Relaxed structures: Si3N4

A uniaxial stress strained Si3N4 along [0001]. Positive strain is tensile. The atoms and the rest of the lattice relaxed, so that the only stress is the imposed one.

Si3N4 (P63/m), relaxed in SG4 (VASP):
{"group": "P6_3/m", "cell": {"a": 7.613, "c": 2.903}, "sites": [["N", "2d", "1/3", "2/3", 0.75], ["N", "6h", 0.0292, 0.6993, 0.25], ["Si", "6h", 0.1736, 0.7671, 0.75]]}

Si3N4 (P63/m), -2% uniaxial strain along [0001], relaxed in r2SCAN (our DFT code):
{"group": "P6_3/m", "cell": {"a": 7.633, "c": 2.848}, "sites": [["N", "2d", "1/3", "2/3", 0.75], ["N", "6h", 0.0293, 0.6991, 0.25], ["Si", "6h", 0.1756, 0.7686, 0.75]]}

Si3N4 (P63/m), -2% uniaxial strain along [0001], relaxed in PBEsol (our DFT code):
{"group": "P6_3/m", "cell": {"a": 7.653, "c": 2.852}, "sites": [["N", "2d", "1/3", "2/3", 0.75], ["N", "6h", 0.0277, 0.6977, 0.25], ["Si", "6h", 0.1743, 0.7669, 0.75]]}

Si3N4 (P63/m), -2% uniaxial strain along [0001], relaxed in SG4 (VASP):
{"group": "P6_3/m", "cell": {"a": 7.641, "c": 2.845}, "sites": [["N", "2d", "1/3", "2/3", 0.75], ["N", "6h", 0.0272, 0.6974, 0.25], ["Si", "6h", 0.174, 0.7664, 0.75]]}

Si3N4 (P63/m), -1% uniaxial strain along [0001], relaxed in r2SCAN (our DFT code):
{"group": "P6_3/m", "cell": {"a": 7.619, "c": 2.877}, "sites": [["N", "2d", "1/3", "2/3", 0.75], ["N", "6h", 0.0303, 0.7, 0.25], ["Si", "6h", 0.1755, 0.769, 0.75]]}

Si3N4 (P63/m), -1% uniaxial strain along [0001], relaxed in SG4 (VASP):
{"group": "P6_3/m", "cell": {"a": 7.627, "c": 2.874}, "sites": [["N", "2d", "1/3", "2/3", 0.75], ["N", "6h", 0.0282, 0.6983, 0.25], ["Si", "6h", 0.1738, 0.7667, 0.75]]}

Si3N4 (P63/m), +1% uniaxial strain along [0001], relaxed in r2SCAN (our DFT code):
{"group": "P6_3/m", "cell": {"a": 7.592, "c": 2.935}, "sites": [["N", "2d", "1/3", "2/3", 0.75], ["N", "6h", 0.0322, 0.7019, 0.25], ["Si", "6h", 0.1754, 0.7698, 0.75]]}

Si3N4 (P63/m), +1% uniaxial strain along [0001], relaxed in SG4 (VASP):
{"group": "P6_3/m", "cell": {"a": 7.598, "c": 2.932}, "sites": [["N", "2d", "1/3", "2/3", 0.75], ["N", "6h", 0.0302, 0.7003, 0.25], ["Si", "6h", 0.1735, 0.7675, 0.75]]}

Si3N4 (P63/m), +2% uniaxial strain along [0001], relaxed in r2SCAN (our DFT code):
{"group": "P6_3/m", "cell": {"a": 7.578, "c": 2.964}, "sites": [["N", "2d", "1/3", "2/3", 0.75], ["N", "6h", 0.0332, 0.7029, 0.25], ["Si", "6h", 0.1753, 0.7703, 0.75]]}

Si3N4 (P63/m), +2% uniaxial strain along [0001], relaxed in SG4 (VASP):
{"group": "P6_3/m", "cell": {"a": 7.583, "c": 2.961}, "sites": [["N", "2d", "1/3", "2/3", 0.75], ["N", "6h", 0.0312, 0.7013, 0.25], ["Si", "6h", 0.1734, 0.7679, 0.75]]}

Si3N4 (P63/m), +2% uniaxial strain along [0001], other dimensions held, relaxed in r2SCAN (our DFT code):
{"group": "P6_3/m", "cell": {"a": 7.606, "c": 2.964}, "sites": [["N", "2d", "1/3", "2/3", 0.75], ["N", "6h", 0.0334, 0.7029, 0.25], ["Si", "6h", 0.1758, 0.7706, 0.75]]}

Si3N4 (P63/m), +2% uniaxial strain along [0001], other dimensions held, relaxed in SG4 (VASP):
{"group": "P6_3/m", "cell": {"a": 7.613, "c": 2.961}, "sites": [["N", "2d", "1/3", "2/3", 0.75], ["N", "6h", 0.0314, 0.7014, 0.25], ["Si", "6h", 0.174, 0.7683, 0.75]]}
